Relaxed structures: Mg5Y

The crystal structure of Mg5Y was changed from Cmmm to P6/mmm, P4/mmm or C2/m. The composition was held, and the atoms and the lattice relaxed within each structure's symmetry.

Mg5Y (Cmmm), relaxed in BEEF-vdW (VASP):
{"group": "Cmmm", "cell": {"a": 4.558, "b": 13.49, "c": 4.789}, "sites": [["Mg", "2c", 0, 0.5, 0.5], ["Mg", "4i", 0, 0.3249, 0], ["Mg", "4j", 0, 0.1669, 0.5], ["Y", "2a", 0, 0, 0]]}

Mg5Y (P6/mmm), unstable to distortion according to a learned potential, relaxed in r2SCAN (VASP):
{"group": "P6/mmm", "cell": {"a": 5.929, "c": 4.906}, "sites": [["Mg", "2c", "1/3", "2/3", 0], ["Mg", "3g", 0, 0.5, 0.5], ["Y", "1a", 0, 0, 0]]}

Mg5Y (P6/mmm), unstable to distortion according to a learned potential, relaxed in PBEsol (VASP):
{"group": "P6/mmm", "cell": {"a": 5.89, "c": 4.912}, "sites": [["Mg", "2c", "1/3", "2/3", 0], ["Mg", "3g", 0, 0.5, 0.5], ["Y", "1a", 0, 0, 0]]}

Mg5Y (P6/mmm), unstable to distortion according to a learned potential, relaxed in BEEF-vdW (VASP):
{"group": "P6/mmm", "cell": {"a": 5.935, "c": 4.938}, "sites": [["Mg", "2c", "1/3", "2/3", 0], ["Mg", "3g", 0, 0.5, 0.5], ["Y", "1a", 0, 0, 0]]}

Mg5Y (P4/mmm), relaxed in r2SCAN (VASP):
{"group": "P4/mmm", "cell": {"a": 3.521, "c": 11.614}, "sites": [["Mg", "1d", 0.5, 0.5, 0.5], ["Mg", "2g", 0, 0, 0.3427], ["Mg", "2h", 0.5, 0.5, 0.1906], ["Y", "1a", 0, 0, 0]]}

Mg5Y (P4/mmm), relaxed in PBEsol (VASP):
{"group": "P4/mmm", "cell": {"a": 3.505, "c": 11.58}, "sites": [["Mg", "1d", 0.5, 0.5, 0.5], ["Mg", "2g", 0, 0, 0.3408], ["Mg", "2h", 0.5, 0.5, 0.1866], ["Y", "1a", 0, 0, 0]]}

Mg5Y (P4/mmm), relaxed in BEEF-vdW (VASP):
{"group": "P4/mmm", "cell": {"a": 3.532, "c": 11.65}, "sites": [["Mg", "1d", 0.5, 0.5, 0.5], ["Mg", "2g", 0, 0, 0.3416], ["Mg", "2h", 0.5, 0.5, 0.1881], ["Y", "1a", 0, 0, 0]]}

Mg5Y (C2/m), unstable to distortion according to a learned potential, relaxed in r2SCAN (VASP):
{"group": "C2/m", "cell": {"a": 11.833, "b": 3.724, "c": 6.987, "beta": 107.81}, "sites": [["Mg", "2c", 0, 0, 0.5], ["Mg", "4i", 0.1735, 0.5, 0.3451], ["Mg", "4i", 0.1759, 0.5, 0.8284], ["Y", "2a", 0, 0, 0]]}

Mg5Y (C2/m), unstable to distortion according to a learned potential, relaxed in PBEsol (VASP):
{"group": "C2/m", "cell": {"a": 11.823, "b": 3.696, "c": 6.95, "beta": 107.75}, "sites": [["Mg", "2c", 0, 0, 0.5], ["Mg", "4i", 0.1723, 0.5, 0.3432], ["Mg", "4i", 0.1748, 0.5, 0.8296], ["Y", "2a", 0, 0, 0]]}

Mg5Y (C2/m), unstable to distortion according to a learned potential, relaxed in BEEF-vdW (VASP):
{"group": "C2/m", "cell": {"a": 11.88, "b": 3.741, "c": 6.992, "beta": 107.8}, "sites": [["Mg", "2c", 0, 0, 0.5], ["Mg", "4i", 0.173, 0.5, 0.3438], ["Mg", "4i", 0.1751, 0.5, 0.8295], ["Y", "2a", 0, 0, 0]]}
